Relaxed structures: Hf3N4

In Hf3N4, every Hf atom was replaced by Ge, Zr or Sn. Each began in the structure of Hf3N4, and the atoms and the lattice relaxed within its symmetry.

Ge3N4 (I-43d), relaxed in r2SCAN+rVV10 (VASP):
{"group": "I-43d", "cell": {"a": 6.839}, "sites": [["Ge", "12b", 0, 0.25, 0.875], ["N", "16c", 0.0255, 0.0255, 0.0255]]}

Zr3N4 (I-43d), relaxed in r2SCAN+rVV10 (VASP):
{"group": "I-43d", "cell": {"a": 7.612}, "sites": [["N", "16c", 0.0216, 0.0216, 0.0216], ["Zr", "12b", 0, 0.25, 0.875]]}

Sn3N4 (I-43d), relaxed in r2SCAN+rVV10 (VASP):
{"group": "I-43d", "cell": {"a": 7.425}, "sites": [["N", "16c", 0.0061, 0.0061, 0.0061], ["Sn", "12b", 0, 0.25, 0.875]]}
